Crystal record: BaCaSi4 (P2/m)

The starting structure is that of BaSi2 (P-3m1), with half of the Ba replaced by Ca in one ordered arrangement.

We optimised the atoms and lattice with plane-wave PBE in GPAW, keeping the symmetry. For comparison we relaxed it with the machine-learned potential PET-OMAD-S.

Computing times, on virtual CPUs of a shared server
Method | k-points | One run
PBE (GPAW) | 7×9×5 | 2.6 min on 4 CPUs
revTPSS (VASP) | 7×9×5 | not given
PET-OMAD-S | n/a | under 1 s on 1 CPU
One run is the wall time to compute the 6-atom cell from scratch, at fixed geometry with those k-points, plus any analysis of its bands, orbitals and charges, which differs between methods.

The density of states is a broadened average over interpolated bands, and can be 20% or more from the value at the Fermi level itself.

The crystal is monoclinic, P2/m (No. 10), with a = 5.209 Å, b = 4.003 Å, c = 6.873 Å, β = 91.1°. Its sites are Si 2n (0.400, 1/2, 0.155), 2m (0.553, 0, 0.325); Ca 1a (0, 0, 0); Ba 1f (0, 1/2, 1/2).

Formation energy (eV/atom): PBE gives −0.345, PET-OMAD-S gives −0.402
Volume per atom (Å³): PBE gives 23.88, PET-OMAD-S gives 22.78
Bulk modulus (GPa): PET-OMAD-S gives 58
Density of states at E_F (states/eV per atom): PBE gives 0.20

It has no band gap in PBE.

At 0 K, PET-OMAD-S finds no imaginary vibration in a supercell of 48 atoms.